Relaxed structures: ScBiS3

Films of ScBiS3 with (100) faces were cut to different thicknesses. Each has the bulk's composition, and bare surfaces. Indices refer to the conventional cell of the ordered crystal (P21/m). The in-plane lattice was held at the bulk's, and all atoms relaxed.

The (100) surface of ScBiS3 (P21/m), 6.1 Å film, relaxed in HSE06:
10
Lattice="3.8311 0 0 0 11.2179 0 0 0 18.9345" pbc="T T F"
S 2.873 1.714 7.492
S 2.873 9.269 7.999
Sc 0.958 3.206 8.171
S 2.873 5.064 8.356
Bi 0.958 7.765 9.193
Bi 2.873 0.038 9.741
S 0.958 2.74 10.579
Sc 2.873 4.597 10.764
S 0.958 9.752 10.935
S 0.958 6.09 11.443

The (100) surface of ScBiS3 (P21/m), 6.1 Å film, relaxed in PBEsol:
10
Lattice="3.8026 0 0 0 10.7233 0 0 0 18.9345" pbc="T T F"
S 2.852 1.706 7.388
S 2.852 8.822 7.948
Sc 0.951 3.115 8.12
S 2.852 4.961 8.438
Bi 0.951 7.373 9.206
Bi 2.852 0.087 9.729
S 0.951 2.499 10.497
Sc 2.852 4.345 10.815
S 0.951 9.361 10.986
S 0.951 5.754 11.547

The (100) surface of ScBiS3 (P21/m), 6.1 Å film, relaxed in r2SCAN:
10
Lattice="3.8379 0 0 0 11.0691 0 0 0 18.9345" pbc="T T F"
S 2.878 1.726 7.431
S 2.878 9.12 7.973
Sc 0.959 3.184 8.139
S 2.878 5.05 8.392
Bi 0.959 7.643 9.206
Bi 2.878 0.058 9.728
S 0.959 2.65 10.543
Sc 2.878 4.516 10.795
S 0.959 9.649 10.962
S 0.959 5.975 11.503

The (100) surface of ScBiS3 (P21/m), 12.2 Å film, relaxed in HSE06:
20
Lattice="3.8311 0 0 0 11.2179 0 0 0 25.031" pbc="T T F"
S 2.873 3.191 6.481
Sc 0.958 3.81 7.74
S 2.873 8.692 8.915
S 2.873 5.324 9.21
S 0.958 2.237 9.774
Bi 0.958 7.399 10.183
Bi 2.873 11.094 10.514
Sc 2.873 3.528 10.973
S 0.958 9.823 11.809
S 0.958 4.571 12.34
S 2.873 1.525 12.691
S 2.873 7.492 13.222
Sc 0.958 2.568 14.058
Bi 0.958 6.221 14.517
Bi 2.873 9.915 14.848
S 2.873 3.86 15.257
S 0.958 0.772 15.821
S 0.958 8.622 16.116
Sc 2.873 2.287 17.291
S 0.958 2.905 18.55

The (100) surface of ScBiS3 (P21/m), 12.2 Å film, relaxed in PBEsol:
20
Lattice="3.8026 0 0 0 10.7233 0 0 0 25.031" pbc="T T F"
S 2.852 2.81 6.529
Sc 0.951 3.505 7.76
S 2.852 8.25 8.914
S 2.852 4.99 9.145
S 0.951 1.996 9.789
Bi 0.951 6.951 10.265
Bi 2.852 10.513 10.471
Sc 2.852 3.309 10.991
S 0.951 9.314 11.884
S 0.951 4.41 12.254
S 2.852 1.418 12.777
S 2.852 7.237 13.147
Sc 0.951 2.519 14.04
Bi 0.951 6.038 14.56
Bi 2.852 9.6 14.766
S 2.852 3.832 15.242
S 0.951 0.838 15.886
S 0.951 8.301 16.117
Sc 2.852 2.323 17.271
S 0.951 3.018 18.502

The (100) surface of ScBiS3 (P21/m), 12.2 Å film, relaxed in r2SCAN:
20
Lattice="3.8379 0 0 0 11.0691 0 0 0 25.031" pbc="T T F"
S 2.878 3.027 6.466
Sc 0.959 3.691 7.711
S 2.878 8.576 8.846
S 2.878 5.211 9.154
S 0.959 2.164 9.765
Bi 0.959 7.275 10.145
Bi 2.878 10.918 10.47
Sc 2.878 3.469 10.975
S 0.959 9.66 11.797
S 0.959 4.531 12.313
S 2.878 1.485 12.718
S 2.878 7.425 13.234
Sc 0.959 2.547 14.056
Bi 0.959 6.167 14.561
Bi 2.878 9.81 14.886
S 2.878 3.852 15.266
S 0.959 0.805 15.877
S 0.959 8.509 16.185
Sc 2.878 2.325 17.32
S 0.959 2.988 18.565

The (100) surface of ScBiS3 (P21/m), 18.3 Å film, relaxed in HSE06:
30
Lattice="3.8311 0 0 0 11.2179 0 0 0 31.1275" pbc="T T F"
S 2.873 3.314 6.505
Sc 0.958 3.972 7.75
S 2.873 8.924 8.541
S 2.873 5.475 9.205
S 0.958 2.453 9.81
Bi 0.958 7.705 9.844
Bi 2.873 0.055 10.376
Sc 2.873 3.734 11.01
S 0.958 9.918 11.574
S 0.958 4.699 12.489
S 2.873 1.6 12.593
S 2.873 7.659 13.909
Sc 0.958 2.533 13.999
Bi 0.958 6.135 14.813
S 2.873 3.673 15.347
S 0.958 0.716 15.781
Bi 2.873 9.473 16.314
Sc 2.873 1.857 17.129
S 0.958 7.948 17.219
S 0.958 2.789 18.535
S 2.873 10.909 18.639
S 2.873 5.689 19.553
Sc 0.958 0.656 20.118
Bi 0.958 4.335 20.751
S 2.873 1.937 21.318
Bi 2.873 7.902 21.284
S 0.958 10.133 21.923
S 0.958 6.684 22.586
Sc 2.873 0.417 23.377
S 0.958 1.076 24.622

The (100) surface of ScBiS3 (P21/m), 18.3 Å film, relaxed in PBEsol:
30
Lattice="3.8026 0 0 0 10.7233 0 0 0 31.1275" pbc="T T F"
S 2.852 2.578 6.59
Sc 0.951 3.383 7.761
S 2.852 8.323 8.54
S 2.852 4.923 9.067
S 0.951 2.03 9.882
Bi 0.951 7.032 9.851
Bi 2.852 10.473 10.405
Sc 2.852 3.372 11.032
S 0.951 9.138 11.682
S 0.951 4.476 12.381
S 2.852 1.345 12.684
S 2.852 7.448 13.889
Sc 0.951 2.37 13.972
Bi 0.951 5.885 14.839
S 2.852 3.56 15.308
S 0.951 0.637 15.819
Bi 2.852 9.034 16.288
Sc 2.852 1.826 17.156
S 0.951 7.472 17.239
S 0.951 2.851 18.443
S 2.852 10.444 18.746
S 2.852 5.781 19.445
Sc 0.951 0.824 20.096
Bi 0.951 4.447 20.722
S 2.852 2.166 21.246
Bi 2.852 7.887 21.277
S 0.951 9.996 22.061
S 0.951 6.597 22.588
Sc 2.852 0.813 23.366
S 0.951 1.618 24.537

The (100) surface of ScBiS3 (P21/m), 18.3 Å film, relaxed in r2SCAN:
30
Lattice="3.8379 0 0 0 11.0691 0 0 0 31.1275" pbc="T T F"
S 2.878 3.043 6.488
Sc 0.959 3.758 7.709
S 2.878 8.729 8.53
S 2.878 5.288 9.121
S 0.959 2.305 9.803
Bi 0.959 7.473 9.84
Bi 2.878 11.003 10.379
Sc 2.878 3.611 10.995
S 0.959 9.662 11.619
S 0.959 4.637 12.43
S 2.878 1.518 12.621
S 2.878 7.61 13.892
Sc 0.959 2.485 13.985
Bi 0.959 6.068 14.816
S 2.878 3.648 15.341
S 0.959 0.684 15.787
Bi 2.878 9.333 16.311
Sc 2.878 1.847 17.142
S 0.959 7.791 17.236
S 0.959 2.813 18.506
S 2.878 10.764 18.697
S 2.878 5.738 19.508
Sc 0.959 0.72 20.133
Bi 0.959 4.397 20.748
S 2.878 2.027 21.325
Bi 2.878 7.927 21.288
S 0.959 10.113 22.007
S 0.959 6.671 22.597
Sc 2.878 0.573 23.418
S 0.959 1.289 24.64
